Relaxed structures: SiO2

In SiO2, every Si atom was replaced by C or Sn. Each began in the structure of SiO2, and the atoms and the lattice relaxed within its symmetry.

SiO2 (P43212), relaxed in PBEsol (VASP):
{"group": "P4_32_12", "cell": {"a": 5.047, "c": 7.038}, "sites": [["O", "8b", 0.0987, 0.7598, 0.5734], ["Si", "4a", 0.2033, 0.2033, 0]]}

SiO2 (P43212), relaxed in LDA (GPAW):
{"group": "P4_32_12", "cell": {"a": 4.934, "c": 6.845}, "sites": [["O", "8b", 0.1224, 0.7647, 0.5621], ["Si", "4a", 0.1915, 0.1915, 0]]}

CO2 (P43212), relaxed in PBEsol (VASP):
{"group": "P4_32_12", "cell": {"a": 4.029, "c": 5.596}, "sites": [["C", "4a", 0.1868, 0.1868, 0], ["O", "8b", 0.1582, 0.7723, 0.5401]]}

CO2 (P43212), relaxed in LDA (GPAW):
{"group": "P4_32_12", "cell": {"a": 3.981, "c": 5.512}, "sites": [["C", "4a", 0.1842, 0.1842, 0], ["O", "8b", 0.1615, 0.7732, 0.5387]]}
